Relaxed structures: Fe3SSe2

Biaxial strain was applied to Fe3SSe2 in the (001) plane. Positive strain is tensile. The atoms and the rest of the lattice relaxed, so that the only stress is the imposed one.

Fe3SSe2 (P4/nmm), -1.6% biaxial strain in the (001) plane, spin-polarized, relaxed in rev-vdW-DF2 (VASP):
{"group": "P4/nmm", "origin": 2, "cell": {"a": 3.567, "c": 16.11}, "sites": [["Fe", "2a", 0.25, 0.75, 0], ["Fe", "4f", 0.25, 0.75, 0.3464], ["S", "2c", 0.25, 0.25, 0.5788], ["Se", "2c", 0.25, 0.25, 0.2562], ["Se", "2c", 0.25, 0.25, 0.9102]]}

Fe3SSe2 (P4/nmm), -0.8% biaxial strain in the (001) plane, spin-polarized, relaxed in rev-vdW-DF2 (VASP):
{"group": "P4/nmm", "origin": 2, "cell": {"a": 3.596, "c": 15.967}, "sites": [["Fe", "2a", 0.25, 0.75, 0], ["Fe", "4f", 0.25, 0.75, 0.347], ["S", "2c", 0.25, 0.25, 0.5788], ["Se", "2c", 0.25, 0.25, 0.2568], ["Se", "2c", 0.25, 0.25, 0.9105]]}

Fe3SSe2 (P4/nmm), +0.8% biaxial strain in the (001) plane, spin-polarized, relaxed in rev-vdW-DF2 (VASP):
{"group": "P4/nmm", "origin": 2, "cell": {"a": 3.654, "c": 15.69}, "sites": [["Fe", "2a", 0.25, 0.75, 0], ["Fe", "4f", 0.25, 0.75, 0.3478], ["S", "2c", 0.25, 0.25, 0.579], ["Se", "2c", 0.25, 0.25, 0.2578], ["Se", "2c", 0.25, 0.25, 0.9109]]}

Fe3SSe2 (P4/nmm), +1.6% biaxial strain in the (001) plane, spin-polarized, relaxed in rev-vdW-DF2 (VASP):
{"group": "P4/nmm", "origin": 2, "cell": {"a": 3.683, "c": 15.549}, "sites": [["Fe", "2a", 0.25, 0.75, 0], ["Fe", "4f", 0.25, 0.75, 0.3482], ["S", "2c", 0.25, 0.25, 0.579], ["Se", "2c", 0.25, 0.25, 0.2581], ["Se", "2c", 0.25, 0.25, 0.9112]]}

Fe3SSe2 (P4/nmm), +1.6% biaxial strain in the (001) plane, other dimensions held, spin-polarized, relaxed in rev-vdW-DF2 (VASP):
{"group": "P4/nmm", "origin": 2, "cell": {"a": 3.683, "c": 15.828}, "sites": [["Fe", "2a", 0.25, 0.75, 0], ["Fe", "4f", 0.25, 0.75, 0.348], ["S", "2c", 0.25, 0.25, 0.5803], ["Se", "2c", 0.25, 0.25, 0.2594], ["Se", "2c", 0.25, 0.25, 0.9125]]}
